Relaxed structures: HfCo2PdSi4

Biaxial strain was applied to HfCo2PdSi4 in the (010) plane. Positive strain is tensile. Indices refer to the conventional cell of the ordered crystal (Pm). The atoms and the rest of the lattice relaxed, so that the only stress is the imposed one.

HfCo2PdSi4 (Pm), relaxed in r2SCAN (VASP):
{"group": "Pm", "cell": {"a": 5.943, "b": 2.951, "c": 6.382, "beta": 103.51}, "sites": [["Co", "1a", 0.5498, 0, 0.6534], ["Co", "1b", 0.961, 0.5, 0.2584], ["Hf", "1b", 0.4116, 0.5, 0.2588], ["Pd", "1a", 0.0291, 0, 0.8703], ["Si", "1a", 0.1623, 0, 0.4982], ["Si", "1a", 0.6893, 0, 0.0533], ["Si", "1b", 0.3778, 0.5, 0.8419], ["Si", "1b", 0.819, 0.5, 0.5658]]}

HfCo2PdSi4 (Pm), -0.75% biaxial strain in the (010) plane, relaxed in PBE (GPAW):
{"group": "Pm", "cell": {"a": 5.955, "b": 3.021, "c": 6.372, "beta": 103.57}, "sites": [["Co", "1a", 0.5507, 0, 0.6527], ["Co", "1b", 0.9602, 0.5, 0.2567], ["Hf", "1b", 0.4116, 0.5, 0.2596], ["Pd", "1a", 0.0302, 0, 0.8737], ["Si", "1a", 0.1612, 0, 0.496], ["Si", "1a", 0.6884, 0, 0.0538], ["Si", "1b", 0.3777, 0.5, 0.8398], ["Si", "1b", 0.82, 0.5, 0.5676]]}

HfCo2PdSi4 (Pm), -0.75% biaxial strain in the (010) plane, relaxed in r2SCAN (VASP):
{"group": "Pm", "cell": {"a": 5.899, "b": 2.981, "c": 6.334, "beta": 103.51}, "sites": [["Co", "1a", 0.5503, 0, 0.6532], ["Co", "1b", 0.9608, 0.5, 0.2576], ["Hf", "1b", 0.4115, 0.5, 0.2595], ["Pd", "1a", 0.0296, 0, 0.8716], ["Si", "1a", 0.1608, 0, 0.4973], ["Si", "1a", 0.6883, 0, 0.0538], ["Si", "1b", 0.3783, 0.5, 0.84], ["Si", "1b", 0.8203, 0.5, 0.5671]]}

HfCo2PdSi4 (Pm), -1.5% biaxial strain in the (010) plane, relaxed in PBE (GPAW):
{"group": "Pm", "cell": {"a": 5.91, "b": 3.057, "c": 6.324, "beta": 103.57}, "sites": [["Co", "1a", 0.5512, 0, 0.6523], ["Co", "1b", 0.9597, 0.5, 0.2558], ["Hf", "1b", 0.4116, 0.5, 0.2606], ["Pd", "1a", 0.0309, 0, 0.8748], ["Si", "1a", 0.1592, 0, 0.4947], ["Si", "1a", 0.6873, 0, 0.0545], ["Si", "1b", 0.3786, 0.5, 0.8378], ["Si", "1b", 0.8215, 0.5, 0.5695]]}

HfCo2PdSi4 (Pm), -1.5% biaxial strain in the (010) plane, relaxed in r2SCAN (VASP):
{"group": "Pm", "cell": {"a": 5.854, "b": 3.016, "c": 6.286, "beta": 103.51}, "sites": [["Co", "1a", 0.5507, 0, 0.6529], ["Co", "1b", 0.9603, 0.5, 0.2567], ["Hf", "1b", 0.4116, 0.5, 0.2604], ["Pd", "1a", 0.0304, 0, 0.873], ["Si", "1a", 0.159, 0, 0.4959], ["Si", "1a", 0.6873, 0, 0.0544], ["Si", "1b", 0.3789, 0.5, 0.8377], ["Si", "1b", 0.8219, 0.5, 0.5688]]}

HfCo2PdSi4 (Pm), -2.25% biaxial strain in the (010) plane, relaxed in PBE (GPAW):
{"group": "Pm", "cell": {"a": 5.865, "b": 3.097, "c": 6.276, "beta": 103.57}, "sites": [["Co", "1a", 0.5515, 0, 0.652], ["Co", "1b", 0.9587, 0.5, 0.2549], ["Hf", "1b", 0.4118, 0.5, 0.2616], ["Pd", "1a", 0.032, 0, 0.8765], ["Si", "1a", 0.1571, 0, 0.4925], ["Si", "1a", 0.6862, 0, 0.0553], ["Si", "1b", 0.3793, 0.5, 0.8352], ["Si", "1b", 0.8235, 0.5, 0.572]]}

HfCo2PdSi4 (Pm), -2.25% biaxial strain in the (010) plane, relaxed in r2SCAN (VASP):
{"group": "Pm", "cell": {"a": 5.81, "b": 3.058, "c": 6.238, "beta": 103.51}, "sites": [["Co", "1a", 0.551, 0, 0.6526], ["Co", "1b", 0.9595, 0.5, 0.2559], ["Hf", "1b", 0.4118, 0.5, 0.2617], ["Pd", "1a", 0.0313, 0, 0.8744], ["Si", "1a", 0.1567, 0, 0.4939], ["Si", "1a", 0.6861, 0, 0.0552], ["Si", "1b", 0.3797, 0.5, 0.8352], ["Si", "1b", 0.8239, 0.5, 0.5711]]}

HfCo2PdSi4 (Pm), -2.25% biaxial strain in the (010) plane, other dimensions held, relaxed in PBE (GPAW):
{"group": "Pm", "cell": {"a": 5.865, "b": 2.991, "c": 6.276, "beta": 103.57}, "sites": [["Co", "1a", 0.553, 0, 0.6522], ["Co", "1b", 0.9596, 0.5, 0.2542], ["Hf", "1b", 0.4111, 0.5, 0.2595], ["Pd", "1a", 0.0315, 0, 0.8784], ["Si", "1a", 0.1605, 0, 0.4972], ["Si", "1a", 0.6865, 0, 0.0534], ["Si", "1b", 0.3761, 0.5, 0.8378], ["Si", "1b", 0.8216, 0.5, 0.5674]]}

HfCo2PdSi4 (Pm), -2.25% biaxial strain in the (010) plane, other dimensions held, relaxed in r2SCAN (VASP):
{"group": "Pm", "cell": {"a": 5.81, "b": 2.951, "c": 6.238, "beta": 103.51}, "sites": [["Co", "1a", 0.5527, 0, 0.6525], ["Co", "1b", 0.9602, 0.5, 0.2551], ["Hf", "1b", 0.4109, 0.5, 0.2592], ["Pd", "1a", 0.031, 0, 0.8768], ["Si", "1a", 0.1604, 0, 0.4986], ["Si", "1a", 0.6865, 0, 0.0533], ["Si", "1b", 0.3764, 0.5, 0.8378], ["Si", "1b", 0.8218, 0.5, 0.5668]]}
